Relaxed structures: NbWS4

In NbWS4, one Nb atom in 4 was replaced by Sc or V. All runs used one cell of 24 atoms, in which the atoms and the lattice relaxed.

Sc substituting for Nb in NbWS4 (P-6m2), 1 in 4, relaxed in PBE+D3(BJ):
{"group": "P-6m2", "cell": {"a": 6.499, "c": 12.02}, "sites": [["Nb", "3k", 0.5058, 0.0116, 0.5], ["S", "2g", 0, 0, 0.128], ["S", "2h", "1/3", "2/3", 0.3716], ["S", "6n", 0.0002, 0.5001, 0.128], ["S", "6n", 0.3405, 0.1703, 0.3656], ["Sc", "1b", 0, 0, 0.5], ["W", "1c", "1/3", "2/3", 0], ["W", "3j", 0.3334, 0.1667, 0]]}
